Orthorhombic Ca2In2O5 from first principles

This crystal was modelled from Sr2In2O5 (Ima2) by replacing Sr by Ca.

How was it computed?
VASP relaxed the cell in PBE, with PBE PAW potentials (O, Ca_sv, In_d), a 520 eV cutoff, Gaussian smearing of 0.02 eV. That geometry also served for the hybrid HSE06@PBE (GPAW). A copy was also relaxed with the machine-learned potential SevenNet-l3i5.

Computing times, on virtual CPUs of a shared server
Method | k-points | One run
PBE (VASP) | 4×4×4 | not given
HSE06@PBE (GPAW) | 2×2×2 | 5.4 min on 6 CPUs
SevenNet-l3i5 | n/a | 1.7 s on 1 CPU
One run is the wall time to compute the 18-atom cell from scratch, at fixed geometry with those k-points, plus any analysis of its bands, orbitals and charges, which differs between methods.

Where are the atoms?
The crystal is orthorhombic, Ima2 (No. 46), with a = 15.248 Å, b = 5.943 Å, c = 5.830 Å. Its sites are O 4b (1/4, 0.620, 0.093), 8c (0.1395, 0.117, 0.071), 8c (0.0356, 0.739, 0.241); Ca 8c (0.1115, 0.014, 0.470); In 4a (0, 0, 0.997), 4b (1/4, 0.544, 0.453). Ca has 5 O at 2.31 to 2.46 Å.

What is known of its stability?
At 0 K, SevenNet-l3i5 finds it unstable against strain.

What does the calculation predict?
Method | Band gap (eV) | Formation energy (eV/atom) | Volume per atom (Å³) | Harmonic-mean electron mass (m_e)
PBE | 1.00 | −2.132 | 14.67 | 0.326
HSE06@PBE | 2.24 | n/a | n/a | n/a
SevenNet-l3i5 | n/a | −2.129 | 14.67 | n/a

In PBE the gap is direct; the valence edge is mainly O p; the conduction edge is mainly In s, O p and O s.